AgNa2YCl6 (R3)

AgNa2YCl6 was modelled from KNa2YCl6 (R3) by replacing K by Ag.

We optimised the atoms and lattice with plane-wave PBEsol in our DFT code, keeping the symmetry. We then ran the hybrid HSE06 (VASP) on the result. For comparison we relaxed it with the machine-learned potential PET-OMAD-S.

Computing times, on virtual CPUs of a shared AMD EPYC server
Method | k-points | One run
PBEsol (our DFT code) | 4×4×4 | 26 s on 1 CPU
r2SCAN (our DFT code) | 4×4×4 | 28 s on 1 CPU
TASK (VASP) | 4×4×4 | not given
SOGGA11-X (VASP) | 2×2×2 | not given
HSE06 (VASP) | 2×2×2 | not given
PET-OMAD-S | n/a | under 1 s on 1 CPU
One run is the wall time to compute the 10-atom cell from scratch, at fixed geometry with those k-points, plus any analysis of its bands, orbitals and charges, which differs between methods.

Method | Band gap (eV) | Formation energy (eV/atom) | Volume per atom (Å³) | Mean static permittivity
PBEsol | 3.58 | −1.771 | 25.02 | 7.8
HSE06 | 5.29 | n/a | n/a | n/a
PET-OMAD-S | n/a | −1.756 | 25.02 | n/a

In PBEsol the gap is indirect; the valence edge is mainly Ag d and Cl p; the conduction edge is mainly Y d and Ag s. SOGGA11-X typically makes a semiconductor's gap 1.6 eV too wide. The hybrid SOGGA11-X in the program VASP disagrees on the band gap, giving 7.30 eV.

A sample of this composition has been made, with a cell that fits R-3 (Stenzel et al., 1993).

At 0 K, PBEsol finds no imaginary vibration at the zone centre.

The crystal is trigonal (R3). Its primitive cell in JSON:
{"lattice_angstrom": [[3.4422, 1.9874, 6.0946], [-3.4422, 1.9874, 6.0946], [0.0, -3.9748, 6.0946]], "species": ["Na", "Na", "Cl", "Cl", "Cl", "Cl", "Cl", "Cl", "Ag", "Y"], "fractional": [[0.7913, 0.7913, 0.7913], [0.2838, 0.2838, 0.2838], [0.2186, 0.6025, 0.8602], [0.6025, 0.8602, 0.2186], [0.8602, 0.2186, 0.6025], [0.3785, 0.1044, 0.7016], [0.1044, 0.7016, 0.3785], [0.7016, 0.3785, 0.1044], [0.9951, 0.9951, 0.9951], [0.4858, 0.4858, 0.4858]]}